Relaxed structures: Be2Sn2P3As

In Be2Sn2P3As, every As atom was replaced by Sb or Bi. Each began in the structure of Be2Sn2P3As, and the atoms and the lattice relaxed within its symmetry.

Be2Sn2P3As (C2), relaxed in PBEsol (our DFT code):
{"group": "C2", "cell": {"a": 12.179, "b": 5.423, "c": 5.424, "beta": 116.26}, "sites": [["As", "2a", 0, 0.196, 0], ["Be", "4c", 0.1287, 0.0006, 0.388], ["P", "2b", 0, 0.8129, 0.5], ["P", "4c", 0.2499, 0.257, 0.697], ["Sn", "4c", 0.1258, 0.5127, 0.872]]}

Be2Sn2P3As (C2), relaxed in rVV10 (VASP):
{"group": "C2", "cell": {"a": 12.365, "b": 5.517, "c": 5.518, "beta": 116.24}, "sites": [["As", "2a", 0, 0.1943, 0], ["Be", "4c", 0.1294, 0.9998, 0.3903], ["P", "2b", 0, 0.8146, 0.5], ["P", "4c", 0.2498, 0.2571, 0.6957], ["Sn", "4c", 0.1257, 0.5134, 0.8718]]}

Be2Sn2P3As (C2), relaxed in vdW-DF2 (VASP):
{"group": "C2", "cell": {"a": 12.538, "b": 5.604, "c": 5.606, "beta": 116.2}, "sites": [["As", "2a", 0, 0.1944, 0], ["Be", "4c", 0.1298, 0.9994, 0.3916], ["P", "2b", 0, 0.8149, 0.5], ["P", "4c", 0.2498, 0.2571, 0.6955], ["Sn", "4c", 0.1256, 0.5136, 0.8717]]}

Be2Sn2P3As (C2), relaxed in r2SCAN+SOC (our DFT code):
{"group": "C2", "cell": {"a": 12.238, "b": 5.458, "c": 5.458, "beta": 116.29}, "sites": [["As", "2a", 0, 0.2007, 0], ["Be", "4c", 0.1285, 0.0007, 0.3872], ["P", "2b", 0, 0.8089, 0.5], ["P", "4c", 0.2499, 0.2568, 0.7006], ["Sn", "4c", 0.1259, 0.5125, 0.872]]}

Be2Sn2P3Sb (C2), relaxed in PBEsol (our DFT code):
{"group": "C2", "cell": {"a": 12.365, "b": 5.546, "c": 5.532, "beta": 116.1}, "sites": [["Be", "4c", 0.1349, 0.9889, 0.4091], ["P", "2b", 0, 0.8153, 0.5], ["P", "4c", 0.2493, 0.2566, 0.6994], ["Sb", "2a", 0, 0.1913, 0], ["Sn", "4c", 0.1285, 0.5259, 0.8653]]}

Be2Sn2P3Sb (C2), relaxed in vdW-DF2 (VASP):
{"group": "C2", "cell": {"a": 12.736, "b": 5.737, "c": 5.727, "beta": 115.91}, "sites": [["Be", "4c", 0.1353, 0.9888, 0.411], ["P", "2b", 0, 0.817, 0.5], ["P", "4c", 0.2493, 0.2563, 0.6965], ["Sb", "2a", 0, 0.1906, 0], ["Sn", "4c", 0.128, 0.5259, 0.8653]]}

Be2Sn2P3Sb (C2), relaxed in r2SCAN+SOC (our DFT code):
{"group": "C2", "cell": {"a": 12.439, "b": 5.584, "c": 5.571, "beta": 116.14}, "sites": [["Be", "4c", 0.1343, 0.9893, 0.4075], ["P", "2b", 0, 0.8111, 0.5], ["P", "4c", 0.2495, 0.2564, 0.7028], ["Sb", "2a", 0, 0.1964, 0], ["Sn", "4c", 0.1286, 0.5254, 0.8652]]}

Be2Sn2P3Bi (C2), relaxed in PBEsol (our DFT code):
{"group": "C2", "cell": {"a": 12.437, "b": 5.578, "c": 5.578, "beta": 115.9}, "sites": [["Be", "4c", 0.1391, 0.9857, 0.4237], ["Bi", "2a", 0, 0.181, 0], ["P", "2b", 0, 0.8175, 0.5], ["P", "4c", 0.2495, 0.2599, 0.7016], ["Sn", "4c", 0.128, 0.53, 0.8647]]}

Be2Sn2P3Bi (C2), relaxed in rVV10 (VASP):
{"group": "C2", "cell": {"a": 12.625, "b": 5.682, "c": 5.682, "beta": 115.76}, "sites": [["Be", "4c", 0.14, 0.9849, 0.4265], ["Bi", "2a", 0, 0.1798, 0], ["P", "2b", 0, 0.8199, 0.5], ["P", "4c", 0.2495, 0.2596, 0.6993], ["Sn", "4c", 0.1275, 0.5305, 0.8642]]}

Be2Sn2P3Bi (C2), relaxed in vdW-DF2 (VASP):
{"group": "C2", "cell": {"a": 12.81, "b": 5.777, "c": 5.782, "beta": 115.61}, "sites": [["Be", "4c", 0.14, 0.985, 0.4266], ["Bi", "2a", 0, 0.181, 0], ["P", "2b", 0, 0.8205, 0.5], ["P", "4c", 0.2494, 0.2589, 0.6975], ["Sn", "4c", 0.1273, 0.5301, 0.8641]]}

Be2Sn2P3Sb (C2), held on the lattice of Be2Sn2P3As, relaxed in r2SCAN (our DFT code):
{"group": "C2", "cell": {"a": 12.241, "b": 5.458, "c": 5.459, "beta": 116.29}, "sites": [["Be", "4c", 0.1347, 0.9887, 0.4084], ["P", "2b", 0, 0.8154, 0.5], ["P", "4c", 0.2493, 0.2565, 0.6993], ["Sb", "2a", 0, 0.1926, 0], ["Sn", "4c", 0.1287, 0.5256, 0.8649]]}

Be2Sn2P3Sb (C2), held on the lattice of Be2Sn2P3As, relaxed in PBEsol (our DFT code):
{"group": "C2", "cell": {"a": 12.179, "b": 5.423, "c": 5.424, "beta": 116.26}, "sites": [["Be", "4c", 0.1352, 0.9881, 0.41], ["P", "2b", 0, 0.8196, 0.5], ["P", "4c", 0.2491, 0.2569, 0.696], ["Sb", "2a", 0, 0.1876, 0], ["Sn", "4c", 0.1285, 0.5261, 0.8651]]}

Be2Sn2P3Sb (C2), held on the lattice of Be2Sn2P3As, relaxed in vdW-DF2 (VASP):
{"group": "C2", "cell": {"a": 12.538, "b": 5.604, "c": 5.606, "beta": 116.2}, "sites": [["Be", "4c", 0.1355, 0.9884, 0.4115], ["P", "2b", 0, 0.8199, 0.5], ["P", "4c", 0.2492, 0.2566, 0.6944], ["Sb", "2a", 0, 0.188, 0], ["Sn", "4c", 0.1282, 0.5258, 0.8652]]}

Be2Sn2P3Sb (C2), held on the lattice of Be2Sn2P3As, relaxed in r2SCAN+SOC (our DFT code):
{"group": "C2", "cell": {"a": 12.238, "b": 5.458, "c": 5.458, "beta": 116.29}, "sites": [["Be", "4c", 0.1347, 0.9887, 0.4084], ["P", "2b", 0, 0.8154, 0.5], ["P", "4c", 0.2493, 0.2565, 0.6993], ["Sb", "2a", 0, 0.1927, 0], ["Sn", "4c", 0.1287, 0.5256, 0.8649]]}
